Relaxed structures from a DFT study of C on O's site in ZrO2 (P42/nmc)

They can include metastable forms and reference structures, such as a clean host or a free molecule. Learned potentials proposed many of the starting structures, and made any amorphous part.

A periodic cell (CO95Zr48), relaxed in r2SCAN:
144
Lattice="0 -7.2017 10.4544 7.2017 -10.8025 0 7.2017 10.8025 0" pbc="T T T"
C 0.9 0.901 0.07
O 8.104 -6.324 0.238
O 8.098 8.121 0.237
O 4.428 -6.268 0.273
O 4.574 -2.736 0.266
O 8.101 -2.711 0.261
O 11.632 -2.734 0.264
O 4.541 0.899 0.277
O 8.101 0.903 0.269
O 11.662 0.902 0.276
O 4.569 4.534 0.271
O 8.102 4.511 0.314
Zr 8.105 -8.145 1.257
Zr 4.493 -4.502 1.315
Zr 8.101 -4.522 1.298
Zr 11.709 -4.501 1.312
Zr 0.895 -0.858 1.255
Zr 4.484 -0.939 1.316
Zr 8.101 -0.922 1.301
Zr 11.716 -0.938 1.312
Zr 4.493 2.74 1.32
Zr 8.102 2.713 1.328
Zr 11.713 2.74 1.323
Zr 8.101 6.332 1.319
O 2.71 -4.521 2.345
O 6.287 -4.486 2.334
O 9.915 -4.483 2.332
O 6.306 -0.904 2.337
O 9.898 -0.901 2.336
O 6.29 6.279 2.344
O 6.309 -8.07 2.358
O 9.898 -8.074 2.36
O 2.69 -0.929 2.355
O 13.509 -0.923 2.356
O 6.303 2.702 2.351
O 9.898 2.705 2.351
O 8.101 -9.897 2.818
O 4.499 -6.314 2.888
O 8.105 -6.19 2.909
O 0.896 -2.805 2.9
O 4.496 -2.687 2.876
O 8.101 -2.708 2.878
O 11.706 -2.686 2.874
O 4.492 0.893 2.87
O 8.101 0.896 2.869
O 11.711 0.902 2.87
O 4.502 4.487 2.886
O 8.101 4.498 2.977
Zr 6.303 -9.886 3.891
Zr 6.314 -6.304 3.91
Zr 9.895 -6.303 3.912
Zr 2.689 -2.678 3.906
Zr 6.297 -2.719 3.909
Zr 9.905 -2.718 3.908
Zr 13.508 -2.677 3.907
Zr 2.698 0.918 3.891
Zr 6.297 0.879 3.896
Zr 9.905 0.879 3.895
Zr 2.719 -6.302 3.953
Zr 6.282 4.502 3.952
O 6.286 -11.676 4.949
O 2.713 -0.874 4.949
O 6.282 -0.922 4.944
O 9.923 -0.921 4.944
O 6.28 -8.094 4.957
O 9.921 -8.095 4.957
O 2.66 -4.48 4.963
O 6.276 -4.509 4.959
O 9.931 -4.508 4.96
O 13.542 -4.48 4.962
O 6.343 2.674 4.958
O 9.858 2.674 4.956
O 4.478 -9.892 5.488
O 8.1 -9.885 5.451
O 4.452 -6.302 5.491
O 8.102 -6.305 5.496
O 11.749 -6.303 5.491
O 4.476 -2.709 5.494
O 8.104 -2.717 5.484
O 11.726 -2.709 5.495
O 0.898 -2.632 5.467
O 8.101 0.834 5.459
O 4.523 0.91 5.488
O 8.099 4.5 5.71
Zr 8.102 -11.644 6.533
Zr 4.493 -8.098 6.541
Zr 8.101 -8.108 6.523
Zr 11.714 -8.099 6.542
Zr 4.491 -4.506 6.543
Zr 8.1 -4.502 6.529
Zr 11.71 -4.506 6.544
Zr 0.899 -4.401 6.487
Zr 4.5 -0.898 6.501
Zr 8.099 -0.95 6.539
Zr 11.701 -0.897 6.5
Zr 8.103 2.597 6.483
O 6.288 -11.684 7.558
O 9.915 -11.682 7.558
O 6.317 -8.166 7.556
O 9.886 -8.166 7.555
O 2.658 -7.94 7.578
O 2.657 -4.666 7.58
O 13.546 -4.664 7.582
O 6.319 -4.44 7.562
O 9.884 -4.44 7.563
O 6.287 -0.918 7.559
O 9.913 -0.919 7.559
O 6.345 2.865 7.578
O 8.101 -13.525 8.062
O 4.464 -9.864 8.097
O 8.101 -9.942 8.1
O 4.641 -6.302 8.068
O 8.102 -6.304 8.082
O 11.563 -6.302 8.068
O 4.464 -2.745 8.103
O 8.101 -2.658 8.133
O 11.736 -2.743 8.103
O 4.538 0.943 8.098
O 8.101 0.92 8.06
O 0.9 -6.3 9.037
Zr 6.315 -13.496 9.148
Zr 2.686 -9.914 9.148
Zr 6.289 -9.906 9.138
Zr 9.914 -9.904 9.135
Zr 6.284 -2.701 9.146
Zr 9.916 -2.7 9.149
Zr 2.936 -6.302 9.225
Zr 6.362 -6.299 9.177
Zr 9.842 -6.296 9.177
Zr 13.267 -6.3 9.225
Zr 2.682 -2.692 9.152
Zr 6.317 0.889 9.152
O 6.15 -15.24 10.194
O 6.326 -11.727 10.17
O 9.879 -11.725 10.17
O 2.851 -8.167 10.19
O 13.355 -8.164 10.191
O 6.325 -8.105 10.172
O 9.882 -8.104 10.171
O 6.319 -4.497 10.181
O 9.88 -4.497 10.182
O 2.849 -4.44 10.194
O 6.319 -0.878 10.176
O 9.88 -0.876 10.176

A periodic cell (CO95Zr48, charge +2), relaxed in r2SCAN:
144
Lattice="0 -7.2017 10.4544 7.2017 -10.8025 0 7.2017 10.8025 0" pbc="T T T"
O 4.432 0.865 0.234
O 4.529 -6.317 0.297
O 8.017 -6.297 0.26
O 8.081 -2.719 0.261
O 11.649 -2.726 0.283
O 4.188 -2.542 0.284
O 8.099 0.884 0.29
O 11.684 0.872 0.285
O 8.081 4.462 0.33
O 4.622 4.554 0.291
O 8.185 8.027 0.289
Zr 8.158 -8.177 1.248
Zr 4.477 -4.453 1.288
Zr 8.114 -4.518 1.332
Zr 11.721 -4.498 1.347
Zr 8.133 -0.944 1.323
Zr 11.683 -0.943 1.341
Zr 4.528 2.752 1.312
Zr 0.828 -1.054 1.445
Zr 4.566 -0.865 1.423
Zr 8.127 2.677 1.381
Zr 11.74 2.712 1.363
Zr 8.091 6.243 1.353
O 9.913 -8.148 2.335
O 6.302 -4.497 2.336
O 6.355 -8.099 2.367
O 2.704 -4.486 2.36
O 9.912 -4.524 2.363
O 2.711 -0.949 2.363
O 6.35 -0.899 2.399
O 9.903 -0.897 2.382
O 13.427 -0.912 2.437
O 6.313 2.693 2.375
O 9.917 2.723 2.391
O 6.299 6.286 2.393
O 8.103 -9.94 2.813
O 4.512 -6.304 2.883
O 8.129 -6.284 2.878
O 0.869 -2.688 2.907
O 4.542 -2.698 2.874
O 8.12 -2.717 2.886
O 11.689 -2.718 2.904
O 4.526 0.874 2.885
O 8.126 0.918 2.905
O 11.705 0.943 2.905
O 4.507 4.456 2.892
O 8.109 4.505 3.009
Zr 6.308 -9.865 3.922
Zr 6.327 -6.306 3.89
Zr 9.903 -6.29 3.927
Zr 2.723 -2.67 3.915
Zr 6.322 -2.714 3.937
Zr 2.702 0.916 3.897
Zr 6.33 0.9 3.95
Zr 2.748 -6.288 3.974
Zr 9.905 -2.702 3.952
Zr 13.467 -2.663 3.977
Zr 9.915 0.903 3.956
Zr 6.285 4.503 3.979
O 6.292 -11.654 5
O 6.292 -8.073 4.977
O 9.941 -8.094 4.954
O 2.66 -4.461 4.962
O 6.287 -4.515 4.967
O 9.947 -4.503 4.985
O 13.548 -4.476 5
O 2.727 -0.871 4.963
O 6.315 -0.914 4.988
O 9.935 -0.912 4.994
O 6.361 2.692 5
O 9.863 2.699 5.016
O 8.116 -9.87 5.448
O 4.491 -9.869 5.522
O 4.451 -6.288 5.482
O 8.13 -6.29 5.492
O 11.763 -6.291 5.507
O 4.497 -2.688 5.477
O 8.119 -2.709 5.5
O 11.745 -2.691 5.528
O 0.895 -2.622 5.473
O 4.544 0.916 5.504
O 8.114 0.86 5.503
O 8.104 4.519 5.776
Zr 8.097 -11.637 6.536
Zr 8.123 -8.092 6.518
Zr 11.727 -8.095 6.549
Zr 4.56 -4.481 6.512
Zr 8.129 -4.498 6.539
Zr 0.88 -4.375 6.502
Zr 4.518 -0.889 6.513
Zr 11.721 -0.866 6.548
Zr 8.134 2.623 6.542
Zr 4.507 -8.073 6.565
Zr 11.728 -4.497 6.568
Zr 8.095 -0.937 6.566
O 6.307 -11.668 7.592
O 9.925 -11.661 7.575
O 6.341 -8.162 7.586
O 9.898 -8.148 7.572
O 2.694 -4.607 7.563
O 13.533 -4.619 7.624
O 9.896 -4.451 7.599
O 6.359 -4.358 7.562
O 6.294 -0.908 7.596
O 9.915 -0.8 7.616
O 6.342 2.879 7.62
O 2.71 -7.923 7.668
O 4.715 -6.241 8.023
O 8.092 -13.504 8.083
O 8.122 -9.93 8.093
O 4.482 -9.846 8.134
O 8.101 -6.295 8.096
O 11.579 -6.295 8.089
O 4.477 -2.721 8.101
O 11.726 -2.717 8.128
O 4.551 0.963 8.121
O 8.083 0.955 8.098
O 8.141 -2.611 8.154
O 0.886 -6.218 8.988
Zr 2.676 -9.998 9.148
Zr 6.338 -9.885 9.105
Zr 9.932 -9.894 9.14
Zr 2.968 -6.079 9.094
Zr 2.689 -2.607 9.115
Zr 6.297 -13.515 9.218
Zr 13.259 -6.366 9.223
Zr 6.377 -6.334 9.211
Zr 9.843 -6.306 9.191
Zr 9.931 -2.758 9.171
Zr 6.296 -2.707 9.16
Zr 6.315 0.878 9.186
O 6.301 -15.355 10.248
O 9.879 -11.704 10.206
O 6.161 -11.641 10.185
O 6.282 -8.124 10.244
O 9.875 -8.111 10.207
O 6.262 -4.535 10.194
O 9.905 -4.525 10.229
O 2.832 -4.316 10.198
O 9.94 -0.959 10.19
O 6.345 -0.876 10.213
O 13.453 -8.178 10.281
O 2.062 -7.704 10.274
C 1.223 -6.488 10.391

A periodic cell (CO95Zr48, charge +4), relaxed in r2SCAN:
144
Lattice="0 -7.2017 10.4544 7.2017 -10.8025 0 7.2017 10.8025 0" pbc="T T T"
O 1.989 -0.118 0.003
O 4.456 0.797 0.147
O 8.117 -2.723 0.242
O 4.15 -2.519 0.242
O 11.653 0.901 0.24
O 4.506 -6.301 0.286
O 8.037 -6.249 0.259
O 11.72 -2.674 0.275
O 8.09 0.89 0.283
O 4.537 4.513 0.267
O 8.028 4.47 0.33
O 8.251 8.137 0.266
Zr 4.452 -4.458 1.303
Zr 8.096 -4.465 1.335
Zr 11.693 -4.491 1.324
Zr 8.129 -0.944 1.32
Zr 11.662 -0.901 1.341
Zr 4.483 2.716 1.304
Zr 8.078 6.272 1.325
Zr 8.039 -7.998 1.369
Zr 4.582 -0.898 1.436
Zr 8.092 2.7 1.389
Zr 11.664 2.741 1.355
Zr 0.799 -1.085 1.589
O 9.872 -8.146 2.342
O 6.297 -4.532 2.347
O 6.266 -8.089 2.4
O 9.882 -4.564 2.362
O 2.673 -4.441 2.36
O 2.715 -0.981 2.382
O 6.349 -0.902 2.413
O 9.895 -0.91 2.385
O 6.278 2.68 2.378
O 9.884 2.72 2.412
O 6.282 6.282 2.378
O 13.39 -0.948 2.488
O 8.058 -9.958 2.789
O 4.5 0.872 2.847
O 8.085 -6.368 2.871
O 4.456 -6.271 2.87
O 11.658 -2.76 2.89
O 0.843 -2.691 2.91
O 4.554 -2.707 2.851
O 8.11 -2.722 2.865
O 8.108 0.908 2.894
O 11.68 0.918 2.87
O 4.486 4.443 2.864
O 8.09 4.502 2.994
Zr 6.259 -9.892 3.948
Zr 6.255 -6.295 3.907
Zr 9.893 -6.302 3.924
Zr 2.736 -2.679 3.924
Zr 6.328 -2.697 3.938
Zr 2.676 0.917 3.892
Zr 6.316 0.903 3.944
Zr 6.25 4.494 3.945
Zr 2.703 -6.299 4.006
Zr 9.893 -2.707 3.951
Zr 13.421 -2.699 3.992
Zr 9.893 0.883 3.951
O 6.278 -11.681 5.021
O 6.258 -8.081 4.99
O 9.921 -8.106 4.962
O 2.669 -4.46 4.972
O 6.258 -4.503 4.967
O 9.939 -4.513 4.985
O 13.56 -4.51 5.005
O 2.696 -0.864 4.97
O 6.317 -0.909 4.993
O 9.94 -0.925 4.995
O 6.381 2.695 5.014
O 9.88 2.671 5.051
O 8.083 -9.877 5.435
O 4.508 -9.895 5.487
O 4.453 -6.294 5.46
O 8.104 -6.292 5.475
O 11.741 -6.307 5.477
O 4.481 -2.661 5.452
O 8.104 -2.715 5.482
O 11.742 -2.715 5.51
O 0.892 -2.638 5.472
O 8.113 0.849 5.49
O 4.537 0.919 5.485
O 8.179 4.505 5.786
Zr 8.121 -11.648 6.528
Zr 4.547 -8.102 6.517
Zr 8.12 -8.097 6.508
Zr 11.717 -8.102 6.545
Zr 4.587 -4.451 6.482
Zr 8.121 -4.505 6.528
Zr 11.694 -4.514 6.545
Zr 0.876 -4.38 6.5
Zr 4.511 -0.878 6.521
Zr 11.739 -0.887 6.543
Zr 8.119 2.605 6.528
Zr 8.065 -0.951 6.567
O 6.37 -4.299 7.545
O 6.328 -11.726 7.609
O 9.932 -11.673 7.592
O 6.341 -8.194 7.593
O 9.887 -8.161 7.57
O 2.718 -4.659 7.565
O 13.509 -4.664 7.617
O 9.878 -4.442 7.6
O 6.27 -0.922 7.602
O 9.915 -0.833 7.607
O 6.354 2.931 7.65
O 2.737 -7.923 7.755
O 4.8 -6.229 7.942
O 8.114 -13.569 8.101
O 4.501 -9.9 8.082
O 8.128 -9.948 8.083
O 8.088 -6.298 8.08
O 11.525 -6.293 8.051
O 4.452 -2.76 8.1
O 11.728 -2.73 8.114
O 4.575 0.997 8.114
O 8.081 0.957 8.085
O 8.137 -2.586 8.156
Zr 3.112 -6.146 8.944
O 0.911 -6.144 9.008
Zr 2.697 -10.089 9.095
Zr 6.345 -9.889 9.084
Zr 9.935 -9.9 9.13
Zr 6.295 -2.696 9.147
Zr 6.295 -13.465 9.203
Zr 9.805 -6.306 9.199
Zr 13.164 -6.256 9.175
Zr 9.926 -2.768 9.154
Zr 2.702 -2.667 9.17
Zr 6.323 0.957 9.218
Zr 6.409 -6.354 9.251
O 9.936 -11.7 10.2
O 6.149 -11.622 10.202
O 9.873 -8.106 10.211
O 2.702 -4.498 10.222
O 6.236 -4.544 10.191
O 9.877 -4.515 10.24
O 9.902 -0.983 10.205
O 6.353 -0.839 10.209
O 6.285 -15.306 10.262
O 6.32 -8.155 10.263
O 13.556 -8.04 10.324
C 1.061 -6.412 10.292

A periodic cell (CO95Zr48, charge -1, atomic moments summing to 0.7 μB), relaxed in r2SCAN:
144
Lattice="0 -7.2017 10.4544 7.2017 -10.8025 0 7.2017 10.8025 0" pbc="T T T"
C 0.9 0.899 0.151
O 4.438 -6.271 0.279
O 8.117 -6.338 0.272
O 4.565 -2.732 0.286
O 8.108 -2.722 0.291
O 11.693 -2.698 0.282
O 4.579 0.895 0.289
O 8.101 0.899 0.287
O 11.623 0.905 0.287
O 4.51 4.497 0.278
O 8.094 4.522 0.261
O 8.086 8.139 0.261
Zr 8.074 -8.133 1.346
Zr 4.504 -4.504 1.326
Zr 8.105 -4.532 1.306
Zr 11.7 -4.503 1.305
Zr 0.929 -0.872 1.344
Zr 4.511 -0.909 1.289
Zr 8.109 -0.906 1.301
Zr 11.715 -0.886 1.303
Zr 4.486 2.688 1.303
Zr 8.094 2.712 1.289
Zr 11.695 2.71 1.286
Zr 8.1 6.328 1.291
O 2.699 -4.497 2.339
O 9.902 -4.505 2.344
O 6.309 -0.904 2.346
O 9.903 -0.902 2.345
O 6.3 2.704 2.336
O 9.895 2.705 2.335
O 6.301 6.308 2.333
O 6.279 -8.104 2.364
O 9.901 -8.091 2.363
O 6.305 -4.504 2.35
O 2.724 -0.901 2.364
O 13.505 -0.914 2.361
O 8.099 4.508 2.848
O 8.102 -9.903 2.941
O 4.5 -6.298 2.889
O 8.094 -6.275 2.915
O 0.909 -2.729 2.904
O 4.505 -2.705 2.899
O 8.104 -2.707 2.897
O 11.7 -2.709 2.892
O 4.502 0.907 2.896
O 8.102 0.901 2.886
O 11.702 0.891 2.892
O 4.501 4.51 2.886
Zr 6.286 -9.901 3.941
Zr 2.687 -6.307 3.898
Zr 6.291 -6.299 3.933
Zr 9.907 -6.306 3.921
Zr 2.708 -2.701 3.931
Zr 6.306 -2.703 3.925
Zr 9.906 -2.705 3.921
Zr 13.501 -2.696 3.917
Zr 2.715 0.907 3.942
Zr 6.304 0.9 3.916
Zr 9.901 0.896 3.915
Zr 6.308 4.502 3.897
O 13.509 -4.504 4.947
O 6.309 2.703 4.948
O 9.898 2.699 4.946
O 6.294 -11.703 4.969
O 6.3 -8.099 4.973
O 9.903 -8.098 4.974
O 2.698 -4.507 4.953
O 6.3 -4.502 4.965
O 9.903 -4.504 4.96
O 2.704 -0.898 4.97
O 6.298 -0.901 4.956
O 9.908 -0.903 4.955
O 8.104 4.5 5.418
O 4.5 -9.9 5.507
O 8.101 -9.903 5.529
O 4.496 -6.302 5.498
O 8.101 -6.303 5.515
O 11.708 -6.304 5.494
O 0.902 -2.692 5.501
O 4.498 -2.702 5.513
O 8.1 -2.701 5.502
O 11.705 -2.705 5.504
O 4.502 0.903 5.512
O 8.102 0.892 5.489
Zr 4.509 -8.094 6.544
Zr 11.7 -8.094 6.55
Zr 0.909 -4.515 6.5
Zr 4.501 -4.508 6.549
Zr 8.101 -4.503 6.545
Zr 11.697 -4.511 6.538
Zr 4.498 -0.901 6.546
Zr 8.096 -0.901 6.539
Zr 11.706 -0.903 6.535
Zr 8.093 2.713 6.497
Zr 8.107 -11.704 6.553
Zr 8.103 -8.1 6.556
O 6.3 -11.701 7.575
O 9.905 -11.705 7.578
O 2.691 -8.106 7.556
O 6.305 -8.119 7.582
O 9.901 -8.114 7.581
O 2.696 -4.486 7.564
O 6.303 -4.491 7.573
O 9.899 -4.485 7.57
O 13.512 -4.498 7.557
O 6.299 -0.899 7.566
O 9.902 -0.902 7.563
O 6.306 2.687 7.56
O 0.901 -6.303 7.949
O 8.1 -13.501 8.116
O 4.504 -9.911 8.117
O 8.105 -9.914 8.135
O 4.522 -6.308 8.098
O 8.102 -6.301 8.121
O 11.681 -6.298 8.096
O 4.501 -2.701 8.124
O 8.098 -2.69 8.11
O 11.699 -2.693 8.113
O 4.501 0.899 8.126
O 8.103 0.896 8.104
Zr 6.299 -13.495 9.14
Zr 2.7 -9.909 9.135
Zr 2.629 -6.353 9.125
Zr 13.576 -6.252 9.123
Zr 6.303 -9.917 9.164
Zr 9.905 -9.918 9.164
Zr 6.29 -6.302 9.16
Zr 9.915 -6.306 9.159
Zr 2.694 -2.732 9.158
Zr 6.303 -2.686 9.154
Zr 9.896 -2.687 9.152
Zr 6.31 0.932 9.152
O 6.16 -15.257 10.168
O 6.327 -11.728 10.194
O 9.907 -11.723 10.189
O 2.844 -8.151 10.167
O 6.33 -8.117 10.183
O 9.88 -8.116 10.183
O 13.444 -8.068 10.179
O 2.756 -4.536 10.182
O 6.323 -4.488 10.175
O 9.873 -4.487 10.172
O 6.296 -0.88 10.178
O 9.877 -0.877 10.183

A periodic cell (CO95Zr48, charge +1, atomic moments summing to 0.7 μB), relaxed in r2SCAN:
144
Lattice="0 -7.2017 10.4544 7.2017 -10.8025 0 7.2017 10.8025 0" pbc="T T T"
C 0.901 0.9 0.029
O 8.101 -6.342 0.246
O 8.104 8.138 0.247
O 4.43 -6.267 0.268
O 4.575 -2.738 0.261
O 8.101 -2.712 0.253
O 11.633 -2.736 0.26
O 4.552 0.899 0.267
O 8.102 0.904 0.26
O 11.652 0.901 0.267
O 4.569 4.535 0.266
O 8.102 4.513 0.309
Zr 4.492 -4.502 1.317
Zr 8.101 -4.51 1.28
Zr 11.711 -4.502 1.316
Zr 4.503 -0.94 1.306
Zr 8.102 -0.922 1.297
Zr 11.698 -0.939 1.305
Zr 4.513 2.739 1.312
Zr 8.101 2.714 1.326
Zr 11.693 2.74 1.314
Zr 8.103 6.322 1.307
Zr 8.105 -8.092 1.352
Zr 0.895 -0.911 1.351
O 6.299 -4.518 2.337
O 9.904 -4.517 2.336
O 6.313 -0.91 2.338
O 9.891 -0.909 2.338
O 6.301 6.314 2.348
O 6.295 -8.09 2.36
O 9.912 -8.091 2.362
O 2.701 -4.489 2.35
O 2.704 -0.909 2.358
O 13.495 -0.906 2.36
O 6.309 2.708 2.354
O 9.893 2.71 2.353
O 8.102 -9.897 2.822
O 4.49 -6.313 2.883
O 8.102 -6.306 2.873
O 0.899 -2.693 2.865
O 4.504 -2.689 2.869
O 8.101 -2.725 2.867
O 11.698 -2.688 2.868
O 4.504 0.894 2.866
O 8.101 0.895 2.861
O 11.699 0.899 2.866
O 4.512 4.49 2.881
O 8.101 4.513 2.967
Zr 6.285 -9.884 3.903
Zr 6.299 -6.301 3.913
Zr 9.906 -6.3 3.914
Zr 2.703 -2.68 3.912
Zr 6.302 -2.718 3.908
Zr 9.9 -2.717 3.908
Zr 13.498 -2.68 3.913
Zr 2.715 0.917 3.902
Zr 6.303 0.874 3.896
Zr 9.899 0.874 3.896
Zr 2.711 -6.308 3.957
Zr 6.29 4.495 3.957
O 2.717 -0.874 4.949
O 6.277 -0.927 4.945
O 9.928 -0.927 4.946
O 6.283 -11.675 4.95
O 6.27 -8.09 4.959
O 9.93 -8.091 4.958
O 2.652 -4.479 4.963
O 6.269 -4.512 4.958
O 9.937 -4.511 4.958
O 13.55 -4.479 4.961
O 6.347 2.669 4.962
O 9.854 2.67 4.96
O 8.101 -9.883 5.45
O 4.482 -9.892 5.484
O 4.444 -6.301 5.488
O 8.102 -6.299 5.476
O 11.757 -6.302 5.487
O 4.469 -2.712 5.488
O 8.103 -2.719 5.476
O 11.736 -2.712 5.488
O 0.899 -2.632 5.453
O 8.102 0.824 5.455
O 4.52 0.91 5.484
O 8.101 4.497 5.698
Zr 8.102 -11.641 6.534
Zr 4.491 -8.1 6.542
Zr 8.102 -8.106 6.516
Zr 11.714 -8.1 6.542
Zr 4.49 -4.505 6.545
Zr 8.101 -4.504 6.525
Zr 11.714 -4.504 6.544
Zr 0.9 -4.398 6.472
Zr 8.101 -0.956 6.546
Zr 4.5 -0.9 6.498
Zr 11.703 -0.898 6.497
Zr 8.103 2.592 6.471
O 6.284 -11.68 7.558
O 9.919 -11.678 7.558
O 6.32 -8.173 7.553
O 9.883 -8.172 7.553
O 2.645 -7.913 7.587
O 2.646 -4.689 7.589
O 13.558 -4.691 7.588
O 6.321 -4.433 7.559
O 9.883 -4.433 7.559
O 6.282 -0.925 7.561
O 9.92 -0.925 7.562
O 6.356 2.887 7.588
O 8.102 -13.527 8.058
O 8.101 -9.95 8.096
O 4.456 -9.848 8.093
O 4.656 -6.302 8.061
O 8.102 -6.303 8.068
O 11.548 -6.302 8.061
O 4.457 -2.759 8.099
O 11.745 -2.76 8.099
O 8.102 -2.652 8.131
O 8.102 0.92 8.061
O 4.546 0.957 8.094
Zr 6.32 -13.503 9.149
Zr 6.288 -9.909 9.127
Zr 9.915 -9.909 9.125
O 0.9 -6.301 9.103
Zr 6.283 -2.695 9.138
Zr 9.921 -2.696 9.14
Zr 2.686 -9.908 9.15
Zr 2.975 -6.302 9.216
Zr 6.374 -6.298 9.179
Zr 9.83 -6.298 9.179
Zr 13.229 -6.301 9.217
Zr 2.682 -2.701 9.152
Zr 6.316 0.896 9.153
O 6.164 -15.252 10.202
O 6.335 -11.732 10.171
O 9.869 -11.73 10.17
O 2.84 -8.156 10.2
O 13.371 -8.154 10.204
O 6.324 -8.107 10.172
O 9.883 -8.107 10.172
O 2.835 -4.451 10.204
O 6.319 -4.495 10.182
O 9.882 -4.496 10.182
O 6.329 -0.874 10.179
O 9.875 -0.873 10.18

A periodic cell (CO95Zr48, charge +3, atomic moments summing to 0.7 μB), relaxed in r2SCAN:
144
Lattice="0 -7.2017 10.4544 7.2017 -10.8025 0 7.2017 10.8025 0" pbc="T T T"
O 8.043 -6.283 0.246
O 8.12 -2.732 0.247
O 4.166 -2.528 0.242
O 4.473 0.804 0.169
O 4.497 -6.301 0.291
O 11.674 -2.711 0.267
O 8.095 0.885 0.277
O 11.678 0.882 0.261
O 4.615 4.545 0.272
O 8.06 4.463 0.327
O 8.261 8.112 0.257
Zr 8.036 -8.053 1.345
Zr 4.459 -4.46 1.298
Zr 8.1 -4.494 1.329
Zr 11.7 -4.495 1.329
Zr 8.129 -0.946 1.311
Zr 11.67 -0.927 1.328
Zr 4.493 2.73 1.289
Zr 11.674 2.726 1.347
Zr 8.084 6.271 1.319
Zr 4.569 -0.891 1.428
Zr 8.095 2.687 1.377
Zr 0.808 -1.056 1.515
O 9.878 -8.147 2.317
O 6.295 -4.521 2.336
O 2.681 -4.447 2.349
O 6.279 -8.091 2.399
O 9.892 -4.553 2.36
O 2.714 -0.98 2.377
O 6.344 -0.905 2.399
O 9.896 -0.912 2.376
O 6.292 2.685 2.373
O 9.885 2.721 2.404
O 6.289 6.285 2.376
O 13.4 -0.923 2.456
O 8.07 -9.95 2.807
O 4.467 -6.278 2.873
O 8.091 -6.333 2.877
O 0.846 -2.681 2.888
O 4.548 -2.708 2.855
O 8.111 -2.729 2.869
O 11.67 -2.745 2.889
O 4.506 0.876 2.852
O 8.113 0.903 2.888
O 11.678 0.927 2.881
O 4.487 4.442 2.868
O 8.095 4.508 2.999
Zr 6.264 -9.893 3.938
Zr 6.27 -6.303 3.905
Zr 9.888 -6.303 3.919
Zr 2.724 -2.675 3.91
Zr 6.322 -2.708 3.931
Zr 9.896 -2.714 3.946
Zr 2.681 0.914 3.885
Zr 6.319 0.902 3.938
Zr 9.896 0.883 3.946
Zr 6.26 4.491 3.944
Zr 2.713 -6.299 3.992
Zr 13.441 -2.697 3.974
O 9.925 -8.107 4.949
O 6.281 -11.684 5.005
O 6.261 -8.084 4.987
O 2.67 -4.464 4.958
O 6.267 -4.509 4.964
O 9.933 -4.516 4.979
O 13.561 -4.505 4.995
O 2.706 -0.865 4.963
O 6.32 -0.914 4.982
O 9.936 -0.928 4.987
O 6.379 2.693 5.002
O 9.881 2.675 5.04
O 8.089 -9.879 5.442
O 4.503 -9.895 5.495
O 4.455 -6.296 5.467
O 8.105 -6.297 5.482
O 11.747 -6.305 5.483
O 4.486 -2.673 5.456
O 8.108 -2.719 5.485
O 11.743 -2.718 5.51
O 0.898 -2.639 5.463
O 8.115 0.849 5.484
O 4.547 0.919 5.483
O 8.168 4.505 5.786
Zr 8.119 -11.65 6.526
Zr 4.532 -8.097 6.533
Zr 8.123 -8.1 6.512
Zr 11.729 -8.1 6.545
Zr 4.575 -4.466 6.489
Zr 8.127 -4.507 6.531
Zr 0.884 -4.385 6.501
Zr 4.513 -0.884 6.508
Zr 11.737 -0.893 6.535
Zr 8.133 2.604 6.528
Zr 11.714 -4.516 6.553
Zr 8.076 -0.951 6.556
O 6.322 -11.711 7.593
O 9.934 -11.665 7.58
O 6.34 -8.179 7.588
O 9.898 -8.153 7.563
O 2.716 -4.638 7.553
O 13.518 -4.632 7.614
O 9.891 -4.459 7.599
O 6.365 -4.336 7.551
O 6.28 -0.922 7.591
O 9.918 -0.829 7.602
O 6.365 2.905 7.631
O 2.72 -7.936 7.742
O 4.753 -6.243 7.971
O 8.112 -13.541 8.085
O 4.502 -9.889 8.086
O 8.125 -9.941 8.088
O 8.098 -6.303 8.083
O 11.569 -6.301 8.069
O 4.473 -2.737 8.089
O 11.725 -2.723 8.115
O 8.143 -2.606 8.148
O 8.085 0.939 8.073
O 4.566 0.983 8.106
O 0.903 -6.077 9.01
Zr 3.058 -6.132 9.005
Zr 2.694 -10.076 9.095
Zr 6.34 -9.894 9.087
Zr 9.935 -9.91 9.133
Zr 2.707 -2.652 9.135
Zr 6.297 -13.488 9.196
Zr 6.397 -6.353 9.23
Zr 9.833 -6.314 9.181
Zr 13.235 -6.309 9.205
Zr 9.929 -2.774 9.16
Zr 6.3 -2.702 9.152
Zr 6.32 0.922 9.185
O 9.915 -11.717 10.198
O 6.164 -11.636 10.188
O 6.324 -8.156 10.246
O 9.877 -8.112 10.2
O 6.256 -4.545 10.184
O 9.901 -4.53 10.235
O 2.86 -4.416 10.181
O 9.912 -0.98 10.192
O 6.385 -0.844 10.203
O 6.256 -15.304 10.259
O 13.492 -8.129 10.29
O 1.99 -7.364 10.45
C 1.065 -6.327 10.38
